Crystal record: LiMnOF2 (C2/c)

The starting structure is Materials Project mp-776488.

Method
VASP relaxed the atoms and the lattice in PBE+U, with PBE PAW potentials (Li_sv, O, F, Mn_pv), a 520 eV cutoff, Gaussian smearing of 0.05 eV, U = 3.9 eV on Mn d and 4×4×4 k-points along the computed cell's own vectors. r2SCAN was run once at that geometry, with no U, from the same starting spins. The spins are collinear and spin–orbit coupling is left out, so no moment has an orbital part. An atom's moment is the part within a sphere round it, so the atoms' moments needn't add up to the cell's. In a test, such moments on V to Ni lay typically 0.2 to 0.4 μB from measured ordered moments. In a test, a search of spin orders like the one below ended with antiparallel spins for three in four known antiferromagnets, and with parallel ones for seven in eight ferromagnets.

Computing times, on virtual CPUs of a shared Intel Xeon server
Method | k-points | Work | Runs | Total CPU time
PBE+U (VASP) | 4×4×4 | 1 cell of 20 atoms, relaxed | 6 | 1.8 h
r2SCAN (VASP) | 4×4×4 | 1 cell of 20 atoms, fixed geometry | 1 | 54 min
A total includes any relaxation, mostly from another method's geometry, and further runs for band edges, spin states, other properties or references, whose cells and meshes can differ.

The PBE+U formation energy is against the pure elements, each relaxed by the same method but with no U on Mn. It includes the fitted corrections of Wang et al. (2021) that the Materials Project uses: −0.687 eV for each O, −0.462 eV for each F and −1.668 eV for each Mn. In a test on known compounds, such values lay typically 0.05 eV per atom from measured enthalpies, and over 0.18 in one case of ten. It doesn't show whether the crystal is stable against other compounds.

Structure
The crystal is monoclinic (C2/c). Its 20-atom cell in POSCAR format:
LiMnOF2
1.0
4.8518 -4.4452 -0.009
4.8518 4.4452 -0.009
-0.8093 0 5.2429
Li O F Mn
4 4 8 4
Direct
0.3927 0.2194 0.1651
0.2194 0.3927 0.6651
0.7806 0.6073 0.3349
0.6073 0.7806 0.8349
0.1946 0.0002 0.0992
0.0002 0.1946 0.5992
0.9998 0.8054 0.4008
0.8054 0.9998 0.9008
0.6242 0.1338 0.3704
0.4655 0.2895 0.8538
0.8662 0.3758 0.1296
0.2895 0.4655 0.3538
0.7105 0.5345 0.6462
0.1338 0.6242 0.8704
0.5345 0.7105 0.1462
0.3758 0.8662 0.6296
0.9102 0.0898 0.25
0.742 0.258 0.75
0.258 0.742 0.25
0.0898 0.9102 0.75

Spin moments in μB, in the same order of atoms:
PBE+U: 0.00 0.00 0.00 0.00 −0.10 −0.10 −0.10 −0.10 0.06 0.00 0.06 0.00 0.00 0.06 0.00 0.06 3.94 3.94 3.94 3.94
r2SCAN: 0.00 0.00 0.00 0.00 −0.04 −0.04 −0.04 −0.04 0.08 0.02 0.08 0.02 0.02 0.08 0.02 0.08 3.82 3.84 3.84 3.82

Results
Property | Method and value
Net spin moment of the 20-atom cell | PBE+U gives 16.00 μB, r2SCAN gives 15.99 μB
Formation energy | PBE+U gives −2.695 eV/atom
Volume | PBE+U gives 11.30 Å³ per atom

In PBE+U the state given has parallel spins, and a gap at the computed k-points. Its spins started with sizes of 5 μB on Mn. The crystal was first relaxed from a start with parallel spins, and two other patterns of signs were then tried at that geometry. The first state is the one given. The nearest other had antiparallel spins that cancel, and lay 32 meV per atom of Mn above it. An order that wasn't tried may lie lower. The relaxation kept the symmetry of the atoms and their starting spins. Any distortions of under 0.02 Å were then averaged out.